Relaxed structures: MgS

A uniaxial stress strained MgS along [110]. Positive strain is tensile. The atoms and the rest of the lattice relaxed, so that the only stress is the imposed one.

MgS (Fm-3m), -3% uniaxial strain along [110], relaxed in PBEsol (Quantum ESPRESSO):
{"group": "Immm", "cell": {"a": 3.553, "b": 3.691, "c": 5.21}, "sites": [["Mg", "2a", 0, 0, 0], ["S", "2c", 0, 0, 0.5]]}

MgS (Fm-3m), -3% uniaxial strain along [110], relaxed in PBE (VASP):
{"group": "Immm", "cell": {"a": 3.583, "b": 3.717, "c": 5.259}, "sites": [["Mg", "2a", 0, 0, 0], ["S", "2c", 0, 0, 0.5]]}

MgS (Fm-3m), -3% uniaxial strain along [110], relaxed in r2SCAN (VASP):
{"group": "Immm", "cell": {"a": 3.562, "b": 3.694, "c": 5.229}, "sites": [["Mg", "2a", 0, 0, 0], ["S", "2c", 0, 0, 0.5]]}

MgS (Fm-3m), -1.5% uniaxial strain along [110], relaxed in PBEsol (Quantum ESPRESSO):
{"group": "Immm", "cell": {"a": 3.608, "b": 3.676, "c": 5.196}, "sites": [["Mg", "2a", 0, 0, 0], ["S", "2c", 0, 0, 0.5]]}

MgS (Fm-3m), -1.5% uniaxial strain along [110], relaxed in PBE (VASP):
{"group": "Immm", "cell": {"a": 3.638, "b": 3.704, "c": 5.242}, "sites": [["Mg", "2a", 0, 0, 0], ["S", "2c", 0, 0, 0.5]]}

MgS (Fm-3m), -1.5% uniaxial strain along [110], relaxed in r2SCAN (VASP):
{"group": "Immm", "cell": {"a": 3.617, "b": 3.682, "c": 5.211}, "sites": [["Mg", "2a", 0, 0, 0], ["S", "2c", 0, 0, 0.5]]}

MgS (Fm-3m), +1.5% uniaxial strain along [110], relaxed in PBEsol (Quantum ESPRESSO):
{"group": "Immm", "cell": {"a": 3.651, "b": 3.718, "c": 5.163}, "sites": [["Mg", "2a", 0, 0, 0], ["S", "2c", 0, 0, 0.5]]}

MgS (Fm-3m), +1.5% uniaxial strain along [110], relaxed in PBE (VASP):
{"group": "Immm", "cell": {"a": 3.684, "b": 3.749, "c": 5.204}, "sites": [["Mg", "2a", 0, 0, 0], ["S", "2c", 0, 0, 0.5]]}

MgS (Fm-3m), +1.5% uniaxial strain along [110], relaxed in r2SCAN (VASP):
{"group": "Immm", "cell": {"a": 3.664, "b": 3.727, "c": 5.174}, "sites": [["Mg", "2a", 0, 0, 0], ["S", "2c", 0, 0, 0.5]]}

MgS (Fm-3m), +3% uniaxial strain along [110], relaxed in PBEsol (Quantum ESPRESSO):
{"group": "Immm", "cell": {"a": 3.641, "b": 3.773, "c": 5.146}, "sites": [["Mg", "2a", 0, 0, 0], ["S", "2c", 0, 0, 0.5]]}

MgS (Fm-3m), +3% uniaxial strain along [110], relaxed in PBE (VASP):
{"group": "Immm", "cell": {"a": 3.676, "b": 3.804, "c": 5.183}, "sites": [["Mg", "2a", 0, 0, 0], ["S", "2c", 0, 0, 0.5]]}

MgS (Fm-3m), +3% uniaxial strain along [110], relaxed in r2SCAN (VASP):
{"group": "Immm", "cell": {"a": 3.656, "b": 3.782, "c": 5.154}, "sites": [["Mg", "2a", 0, 0, 0], ["S", "2c", 0, 0, 0.5]]}

MgS (Fm-3m), +3% uniaxial strain along [110], other dimensions held, relaxed in PBEsol (Quantum ESPRESSO):
{"group": "Immm", "cell": {"a": 3.663, "b": 3.773, "c": 5.18}, "sites": [["Mg", "2a", 0, 0, 0], ["S", "2c", 0, 0, 0.5]]}

MgS (Fm-3m), +3% uniaxial strain along [110], other dimensions held, relaxed in PBE (VASP):
{"group": "Immm", "cell": {"a": 3.693, "b": 3.804, "c": 5.223}, "sites": [["Mg", "2a", 0, 0, 0], ["S", "2c", 0, 0, 0.5]]}

MgS (Fm-3m), +3% uniaxial strain along [110], other dimensions held, relaxed in r2SCAN (VASP):
{"group": "Immm", "cell": {"a": 3.672, "b": 3.782, "c": 5.193}, "sites": [["Mg", "2a", 0, 0, 0], ["S", "2c", 0, 0, 0.5]]}
